Relaxed structures: BaMgF2Cl2

In BaMgF2Cl2, every Cl atom was replaced by Br or I. Each began in the structure of BaMgF2Cl2, and the atoms and the lattice relaxed within its symmetry.

BaMgF2Cl2 (Cm), relaxed in RPBE (SIESTA):
{"group": "Cm", "cell": {"a": 19.322, "b": 4.223, "c": 7.079, "beta": 99.94}, "sites": [["Ba", "2a", 0.1721, 0.5, 0.5812], ["Ba", "2a", 0.4104, 0, 0.1736], ["Cl", "2a", 0.0055, 0, 0.4861], ["Cl", "2a", 0.1482, 0, 0.8955], ["Cl", "2a", 0.3142, 0.5, 0.9099], ["Cl", "2a", 0.3262, 0.5, 0.421], ["F", "2a", 0.0674, 0.5, 0.1978], ["F", "2a", 0.1585, 0, 0.3727], ["F", "2a", 0.4232, 0, 0.7646], ["F", "2a", 0.4778, 0.5, 0.0136], ["Mg", "2a", 0.0786, 0, 0.1534], ["Mg", "2a", 0.4181, 0.5, 0.7295]]}

BaMgF2Br2 (Cm), relaxed in PBE (VASP):
{"group": "Cm", "cell": {"a": 19.796, "b": 4.112, "c": 7.284, "beta": 101.09}, "sites": [["Ba", "2a", 0.0853, 0.5, 0.828], ["Ba", "2a", 0.3306, 0, 0.4338], ["Br", "2a", 0.1741, 0, 0.5807], ["Br", "2a", 0.1888, 0, 0.0915], ["Br", "2a", 0.3494, 0.5, 0.0993], ["Br", "2a", 0.4907, 0.5, 0.5036], ["F", "2a", 0.0215, 0, 0.9849], ["F", "2a", 0.0742, 0.5, 0.2243], ["F", "2a", 0.3462, 0.5, 0.6383], ["F", "2a", 0.435, 0, 0.8091], ["Mg", "2a", 0.0801, 0, 0.2571], ["Mg", "2a", 0.424, 0.5, 0.8504]]}

BaMgF2Br2 (Cm), relaxed in RPBE (SIESTA):
{"group": "Cm", "cell": {"a": 20.334, "b": 4.244, "c": 7.416, "beta": 101.39}, "sites": [["Ba", "2a", 0.0849, 0.5, 0.8324], ["Ba", "2a", 0.3324, 0, 0.4351], ["Br", "2a", 0.1732, 0, 0.5826], ["Br", "2a", 0.1874, 0, 0.0929], ["Br", "2a", 0.3488, 0.5, 0.0991], ["Br", "2a", 0.4916, 0.5, 0.5054], ["F", "2a", 0.0215, 0, 0.9821], ["F", "2a", 0.0742, 0.5, 0.2203], ["F", "2a", 0.3473, 0.5, 0.6336], ["F", "2a", 0.434, 0, 0.806], ["Mg", "2a", 0.0811, 0, 0.2604], ["Mg", "2a", 0.4236, 0.5, 0.8511]]}

BaMgF2I2 (Cm), relaxed in PBE (VASP):
{"group": "Cm", "cell": {"a": 22.801, "b": 4.156, "c": 7.688, "beta": 109.25}, "sites": [["Ba", "2a", 0.0779, 0.5, 0.2909], ["Ba", "2a", 0.3529, 0, 0.3076], ["F", "2a", 0.0194, 0, 0.0477], ["F", "2a", 0.0722, 0.5, 0.9174], ["F", "2a", 0.361, 0.5, 0.1245], ["F", "2a", 0.4389, 0, 0.0787], ["I", "2a", 0.159, 0, 0.6682], ["I", "2a", 0.1902, 0, 0.2054], ["I", "2a", 0.3375, 0.5, 0.6624], ["I", "2a", 0.4848, 0.5, 0.4985], ["Mg", "2a", 0.0779, 0, 0.8821], ["Mg", "2a", 0.428, 0.5, 0.0155]]}

BaMgF2I2 (Cm), relaxed in RPBE (SIESTA):
{"group": "Cm", "cell": {"a": 23.398, "b": 4.285, "c": 7.828, "beta": 108.99}, "sites": [["Ba", "2a", 0.0781, 0.5, 0.288], ["Ba", "2a", 0.3543, 0, 0.3072], ["F", "2a", 0.0198, 0, 0.0527], ["F", "2a", 0.0715, 0.5, 0.9198], ["F", "2a", 0.3618, 0.5, 0.1287], ["F", "2a", 0.4386, 0, 0.082], ["I", "2a", 0.1571, 0, 0.6638], ["I", "2a", 0.1887, 0, 0.2013], ["I", "2a", 0.339, 0.5, 0.6632], ["I", "2a", 0.4845, 0.5, 0.4962], ["Mg", "2a", 0.0782, 0, 0.8799], ["Mg", "2a", 0.4283, 0.5, 0.0163]]}

BaMgF2Br2 (Cm), held on the lattice of BaMgF2Cl2, relaxed in r2SCAN (VASP):
{"group": "Cm", "cell": {"a": 18.399, "b": 4.038, "c": 6.943, "beta": 99.99}, "sites": [["Ba", "2a", 0.0887, 0.5, 0.8268], ["Ba", "2a", 0.3354, 0, 0.4352], ["Br", "2a", 0.1789, 0, 0.5852], ["Br", "2a", 0.1938, 0, 0.0916], ["Br", "2a", 0.3453, 0.5, 0.0924], ["Br", "2a", 0.4867, 0.5, 0.5006], ["F", "2a", 0.0221, 0, 0.9876], ["F", "2a", 0.0737, 0.5, 0.2317], ["F", "2a", 0.3372, 0.5, 0.6439], ["F", "2a", 0.4349, 0, 0.8038], ["Mg", "2a", 0.0807, 0, 0.259], ["Mg", "2a", 0.4226, 0.5, 0.8429]]}

BaMgF2Br2 (Cm), held on the lattice of BaMgF2Cl2, relaxed in PBE (VASP):
{"group": "Cm", "cell": {"a": 18.811, "b": 4.098, "c": 6.942, "beta": 99.69}, "sites": [["Ba", "2a", 0.1663, 0.5, 0.5635], ["Ba", "2a", 0.4121, 0, 0.1739], ["Br", "2a", 0.0128, 0, 0.5005], ["Br", "2a", 0.1554, 0, 0.904], ["Br", "2a", 0.3066, 0.5, 0.9128], ["Br", "2a", 0.3225, 0.5, 0.4156], ["F", "2a", 0.0655, 0.5, 0.1943], ["F", "2a", 0.1614, 0, 0.3569], ["F", "2a", 0.4246, 0, 0.7693], ["F", "2a", 0.4778, 0.5, 0.0131], ["Mg", "2a", 0.077, 0, 0.1545], ["Mg", "2a", 0.4181, 0.5, 0.7406]]}

BaMgF2Br2 (Cm), held on the lattice of BaMgF2Cl2, relaxed in RPBE (SIESTA):
{"group": "Cm", "cell": {"a": 19.291, "b": 4.226, "c": 7.085, "beta": 100.14}, "sites": [["Ba", "2a", 0.1659, 0.5, 0.5631], ["Ba", "2a", 0.4122, 0, 0.1708], ["Br", "2a", 0.0119, 0, 0.4987], ["Br", "2a", 0.1562, 0, 0.9037], ["Br", "2a", 0.3081, 0.5, 0.9113], ["Br", "2a", 0.3232, 0.5, 0.414], ["F", "2a", 0.0656, 0.5, 0.1957], ["F", "2a", 0.1595, 0, 0.362], ["F", "2a", 0.425, 0, 0.7731], ["F", "2a", 0.4774, 0.5, 0.016], ["Mg", "2a", 0.0772, 0, 0.1521], ["Mg", "2a", 0.4179, 0.5, 0.7385]]}
